Trigonal K2FeSe2O6 from first principles

The starting structure is that of K2MnSe2O6 (R-3m), with Mn replaced by Fe.

Method
Our DFT code relaxed the cell in PBEsol, with our DFT code's soft PAW datasets, plane waves to 420 eV, Gaussian smearing of 0.1 eV. That geometry also served for the hybrid HSE06 (VASP).

Computing times, on virtual CPUs of a shared AMD EPYC server
Method | k-points | One run
PBEsol (our DFT code) | 7×7×7 | 67 s on 1 CPU
r2SCAN (our DFT code) | 7×7×7 | 61 s on 1 CPU
OFR2 (VASP) | 7×7×7 | not given
HSE06 (VASP) | 6×6×6 | not given
B3LYP (VASP) | 3×3×3 | not given
PBEsol+DMFT (w2dynamics) | 8×8×8 | not given
One run is the wall time to compute the 11-atom cell from scratch, at fixed geometry with those k-points, plus any analysis of its bands, orbitals and charges, which differs between methods. HSE06 (VASP) takes its exact exchange from every second k-point along each axis. Semilocal runs correct the energies, forces and stresses of B3LYP (VASP) for a coarse k-mesh, and a single run's time leaves them out. DMFT's k-points and times are for primitive cells, which can have fewer atoms, and one run covers its bands and all the iterations of its loop.

Bulk K2FeSe2O6 was computed with parallel spins. At its relaxed geometry under PBEsol, the lower of two antiparallel starts ends within 15 meV per magnetic atom, so the true order is left open.

Structure
The crystal is trigonal (R-3m). Its primitive cell in JSON:
{"lattice_angstrom": [[2.7764, 4.8088, 0.0], [-2.7764, 4.8088, 0.0], [0.0, -3.2059, 6.1166]], "species": ["O", "O", "O", "O", "O", "O", "K", "K", "Fe", "Se", "Se"], "fractional": [[0.7682, 0.2552, 0.2785], [0.2552, 0.7682, 0.2785], [0.2552, 0.2552, 0.2785], [0.7448, 0.7448, 0.7215], [0.2318, 0.7448, 0.7215], [0.7448, 0.2318, 0.7215], [0.307, 0.307, 0.9209], [0.693, 0.693, 0.0791], [0.5, 0.5, 0.5], [0.8679, 0.8679, 0.6038], [0.1321, 0.1321, 0.3962]]}

Stability
At 0 K, PBEsol finds no imaginary vibration at the zone centre, though r2SCAN in our DFT code finds it unstable, with imaginary vibration at the zone centre (down to 599i cm⁻¹).

Properties
Method | Band gap (eV) | Formation energy (eV/atom) | Spin moment per atom (μB) | Volume per atom (Å³)
PBEsol | 0.15 | −1.241 | 0.36 | 14.85
HSE06 | 3.56 | n/a | 0.36 | n/a

The PBEsol gap is so narrow that the bands may be crossed or inverted. The machine-learned potential MACE-MPA-0 disagrees on the volume per atom, giving 16.25 Å³. Dynamical mean-field theory (PBEsol+DMFT in w2dynamics; U = 7.2 eV and J = 0.82 eV on Fe d; a static U of 8 eV on O p and 3 eV on Se p) describes the paramagnet at 600 K. Such results depend on U and J, and a gap is typically 0.6 eV off. The paramagnet is an insulator, whose states are 94% Fe d just below the gap and 0% just above. It has a gap of about 3.0 eV and unscreened d moments of up to 3.9 μB.